Cubic CoCuAl4O8 from first principles

CoCuAl4O8 was derived from CuRh2O4 (Fd-3m) by replacing 50% of the Cu by Co in an ordered pattern, then replacing Rh by Al.

How was it computed?
Structure relaxed by PBEsol in the program Quantum ESPRESSO. Relaxed separately: the machine-learned potential MACE-MPA-0.

Computing times, on virtual CPUs of a shared server
Method | k-points | One run
PBEsol (Quantum ESPRESSO) | 7×7×7 | 2 min on 8 CPUs
MACE-MPA-0 | n/a | under 1 s on 1 CPU
One run is the wall time to compute the 14-atom cell from scratch, at fixed geometry with those k-points, plus any analysis of its bands, orbitals and charges, which differs between methods.

The density of states is a broadened average over interpolated bands, and can be 20% or more from the value at the Fermi level itself. The orbitals' densities at the program's own Fermi level add up to more than the PBEsol density of states. Two such values in three are over 10% too low, and some by half. PBEsol often misses the gap of magnetic compounds like this one. Bulk CoCuAl4O8 was computed with parallel spins. At its relaxed geometry under PBEsol, one antiparallel start ends within 15 meV per magnetic atom, so the true order is left open.

Where are the atoms?
data_CoCuAl4O8
_symmetry_space_group_name_H-M 'F-43m'
_symmetry_Int_Tables_number 216
_cell_length_a 8.088
_cell_length_b 8.088
_cell_length_c 8.088
_cell_angle_alpha 90
_cell_angle_beta 90
_cell_angle_gamma 90
loop_
_atom_site_label
_atom_site_fract_x
_atom_site_fract_y
_atom_site_fract_z
O1 0.1395 0.1395 0.6395
O2 0.1118 0.1118 0.1118
Co1 0.25 0.25 0.25
Cu1 0 0 0.5
Al1 0.1263 0.1263 0.8737

What does the calculation predict?
Property | Method and value
Formation energy (eV/atom) | PBEsol gives −2.372
Spin moment per atom (μB) | PBEsol gives 0.29
Volume per atom (Å³) | PBEsol gives 9.45, MACE-MPA-0 gives 9.82
Bulk modulus (GPa) | MACE-MPA-0 gives 175
Density of states within 0.4 eV of E_F (states/eV per atom) | PBEsol gives 0.34

It has no band gap in PBEsol, and the states at the Fermi level are mainly Cu d and Co d.

What is known of its stability?
At 0 K, MACE-MPA-0 finds no imaginary vibration at the zone centre.